Relaxed structures: MgCdZn2O4

Films of MgCdZn2O4 with (11-20) faces were cut to different thicknesses. Each has the bulk's composition, and bare surfaces. Indices refer to the conventional cell of the ordered crystal (P3m1). The in-plane lattice was held at the bulk's, and all atoms relaxed.

MgCdZn2O4 (P3m1), relaxed in PBE (GPAW):
{"group": "P3m1", "cell": {"a": 3.356, "c": 10.939}, "sites": [["Cd", "1c", "2/3", "1/3", 0.9955], ["Mg", "1a", 0, 0, 0.2648], ["O", "1a", 0, 0, 0.084], ["O", "1a", 0, 0, 0.5534], ["O", "1c", "2/3", "1/3", 0.3164], ["O", "1c", "2/3", "1/3", 0.7913], ["Zn", "1a", 0, 0, 0.736], ["Zn", "1c", "2/3", "1/3", 0.498]]}

The (11-20) surface of MgCdZn2O4 (P3m1), 5.0 Å film, relaxed in PBE (GPAW):
24
Lattice="10.9386 0 0 0 5.8136 0 0 0 16.3622" pbc="T T F"
O 9.995 4.703 6.323
Cd 0.091 0.708 6.485
O 2.177 1.046 6.546
O 7.462 0.968 6.598
O 4.845 4.86 6.564
Mg 8.136 4.981 6.643
Zn 5.61 0.791 6.784
Zn 2.991 5.163 6.784
O 10.09 1.795 8.181
O 4.785 1.967 8.181
Mg 8.116 1.975 8.181
Zn 2.746 2.054 8.181
Zn 5.477 3.842 8.181
Cd 10.85 3.829 8.181
O 7.496 3.889 8.181
O 2.173 3.971 8.181
Zn 5.61 0.791 9.578
Zn 2.991 5.163 9.578
Mg 8.136 4.981 9.719
O 2.177 1.046 9.816
O 7.462 0.968 9.765
O 4.845 4.86 9.799
Cd 0.091 0.708 9.877
O 9.995 4.703 10.039

The (11-20) surface of MgCdZn2O4 (P3m1), 6.7 Å film, relaxed in PBE (GPAW):
32
Lattice="10.9386 0 0 0 5.8136 0 0 0 18.0434" pbc="T T F"
O 9.993 4.727 6.22
Cd 0.077 0.734 6.482
O 7.457 0.948 6.637
O 2.175 1.011 6.569
O 4.845 4.87 6.584
Mg 8.151 4.978 6.655
Zn 5.611 0.783 6.884
Zn 2.999 5.143 6.886
Cd 10.898 3.841 8.004
Zn 2.79 2.032 8.124
Zn 5.504 3.849 8.132
O 10.084 1.824 8.151
O 4.815 1.972 8.231
Mg 8.109 1.971 8.166
O 2.189 3.935 8.205
O 7.513 3.892 8.176
O 2.189 1.028 9.839
O 4.815 4.878 9.812
Zn 5.504 0.942 9.912
O 7.513 0.985 9.867
O 10.084 4.73 9.892
Zn 2.79 4.938 9.92
Mg 8.109 4.878 9.877
Cd 10.898 0.934 10.039
Zn 2.999 2.236 11.157
Zn 5.611 3.69 11.159
Mg 8.151 2.072 11.389
O 7.457 3.855 11.406
O 4.845 1.963 11.46
O 2.175 3.918 11.474
Cd 0.077 3.64 11.561
O 9.993 1.82 11.823

The (11-20) surface of MgCdZn2O4 (P3m1), 8.4 Å film, relaxed in PBE (GPAW):
40
Lattice="10.9386 0 0 0 5.8136 0 0 0 19.7245" pbc="T T F"
O 9.987 4.728 6.191
Cd 0.082 0.732 6.402
O 7.456 0.942 6.635
O 2.175 1.007 6.594
O 4.847 4.858 6.616
Mg 8.148 4.971 6.657
Zn 5.613 0.776 6.88
Zn 3.001 5.139 6.889
Cd 10.888 3.868 7.998
O 10.084 1.845 8.054
Zn 2.796 2.011 8.176
O 4.819 1.974 8.229
Mg 8.11 1.964 8.169
O 2.189 3.919 8.213
Zn 5.505 3.855 8.191
O 7.515 3.884 8.187
Cd 0.021 0.954 9.862
O 2.252 1.005 9.862
Zn 5.496 0.979 9.862
O 7.507 1.003 9.862
O 10.061 4.76 9.862
Zn 2.845 4.89 9.862
O 4.874 4.861 9.862
Mg 8.073 4.871 9.862
Zn 2.796 2.011 11.548
O 4.819 1.974 11.496
O 2.189 3.919 11.511
Zn 5.505 3.855 11.533
O 7.515 3.884 11.537
Mg 8.11 1.964 11.555
O 10.084 1.845 11.67
Cd 10.888 3.868 11.727
Zn 5.613 0.776 12.844
Zn 3.001 5.139 12.835
O 7.456 0.942 13.09
O 2.175 1.007 13.13
O 4.847 4.858 13.109
Mg 8.148 4.971 13.067
Cd 0.082 0.732 13.322
O 9.987 4.728 13.533
